Relaxed structures: Na3PS4

The outermost plane of S on both faces of a (001) film of Na3PS4 was replaced by O, Se or Te. The film has 32 atoms in its cell. They relaxed, at the in-plane lattice that an earlier step gave it.

A (001) film of Na3PS4, about 14 Å thick (on the ordered crystal's own axes), relaxed in PBEsol (VASP):
32
Lattice="6.9201 0 0 0 6.9201 0 0 0 25.7585" pbc="T T F"
S 2.258 2.258 6.434
S 4.662 4.662 6.434
Na 3.46 0 7.611
Na 0 3.46 7.611
P 3.46 3.46 7.572
Na 0 0 7.847
S 4.666 2.255 8.782
S 2.255 4.666 8.782
S 1.191 1.191 10.001
S 5.729 5.729 10.001
Na 3.46 3.46 11.073
P 0 0 11.2
Na 3.46 0 11.157
Na 0 3.46 11.157
S 5.727 1.193 12.381
S 1.193 5.727 12.381
S 2.267 2.267 13.378
S 4.653 4.653 13.378
Na 3.46 0 14.602
Na 0 3.46 14.602
P 3.46 3.46 14.559
Na 0 0 14.685
S 4.651 2.269 15.758
S 2.269 4.651 15.758
S 1.205 1.205 16.976
S 5.715 5.715 16.976
Na 3.46 3.46 17.912
Na 3.46 0 18.148
Na 0 3.46 18.148
P 0 0 18.187
S 5.718 1.202 19.325
S 1.202 5.718 19.325

A (001) film of Na3PS4, about 14 Å thick (on the ordered crystal's own axes), with O for the outermost S, relaxed in PBEsol (VASP):
32
Lattice="6.9201 0 0 0 6.9201 0 0 0 25.8953" pbc="T T F"
O 2.514 2.514 6.877
O 4.406 4.406 6.877
P 3.46 3.46 7.618
Na 3.46 0 7.688
Na 0 3.46 7.688
Na 0 0 8.07
S 4.695 2.226 8.838
S 2.226 4.695 8.838
S 1.204 1.204 10.103
S 5.716 5.716 10.103
Na 3.46 3.46 11.099
Na 3.46 0 11.223
Na 0 3.46 11.223
P 0 0 11.293
S 5.73 1.19 12.468
S 1.19 5.73 12.468
S 2.27 2.27 13.427
S 4.65 4.65 13.427
P 3.46 3.46 14.602
Na 3.46 0 14.672
Na 0 3.46 14.672
Na 0 0 14.796
S 4.664 2.256 15.792
S 2.256 4.664 15.792
S 1.234 1.234 17.057
S 5.686 5.686 17.057
Na 3.46 3.46 17.825
Na 3.46 0 18.207
Na 0 3.46 18.207
P 0 0 18.277
O 5.974 0.946 19.018
O 0.946 5.974 19.018

A (001) film of Na3PS4, about 14 Å thick (on the ordered crystal's own axes), with Se for the outermost S, relaxed in PBEsol (VASP):
32
Lattice="6.9201 0 0 0 6.9201 0 0 0 25.8953" pbc="T T F"
Se 2.186 2.186 6.347
Se 4.734 4.734 6.347
P 3.46 3.46 7.635
Na 3.46 0 7.733
Na 0 3.46 7.733
Na 0 0 7.845
S 4.657 2.263 8.851
S 2.263 4.657 8.851
S 1.189 1.189 10.058
S 5.732 5.732 10.058
Na 3.46 3.46 11.148
Na 3.46 0 11.235
Na 0 3.46 11.235
P 0 0 11.258
S 5.728 1.193 12.442
S 1.193 5.728 12.442
S 2.268 2.268 13.453
S 4.653 4.653 13.453
P 3.46 3.46 14.638
Na 0 0 14.747
Na 3.46 0 14.661
Na 0 3.46 14.661
S 4.649 2.272 15.837
S 2.272 4.649 15.837
S 1.197 1.197 17.044
S 5.723 5.723 17.044
Na 3.46 3.46 18.05
Na 3.46 0 18.163
Na 0 3.46 18.163
P 0 0 18.26
Se 5.646 1.274 19.548
Se 1.274 5.646 19.548

A (001) film of Na3PS4, about 14 Å thick (on the ordered crystal's own axes), with Te for the outermost S, relaxed in PBEsol (VASP):
32
Lattice="6.9201 0 0 0 6.9201 0 0 0 25.8953" pbc="T T F"
Te 2.085 2.085 6.087
Te 4.835 4.835 6.087
P 3.46 3.46 7.592
Na 0 0 7.765
Na 3.46 0 7.827
Na 0 3.46 7.827
S 4.643 2.277 8.835
S 2.277 4.643 8.835
S 1.19 1.19 10.052
S 5.73 5.73 10.052
Na 3.46 3.46 11.142
P 0 0 11.247
Na 3.46 0 11.254
Na 0 3.46 11.254
S 5.728 1.192 12.436
S 1.192 5.728 12.436
S 2.268 2.268 13.46
S 4.652 4.652 13.46
Na 3.46 0 14.642
Na 0 3.46 14.642
P 3.46 3.46 14.649
Na 0 0 14.753
S 4.65 2.27 15.843
S 2.27 4.65 15.843
S 1.183 1.183 17.06
S 5.737 5.737 17.06
Na 3.46 0 18.068
Na 0 3.46 18.068
Na 3.46 3.46 18.13
P 0 0 18.303
Te 5.545 1.375 19.808
Te 1.375 5.545 19.808
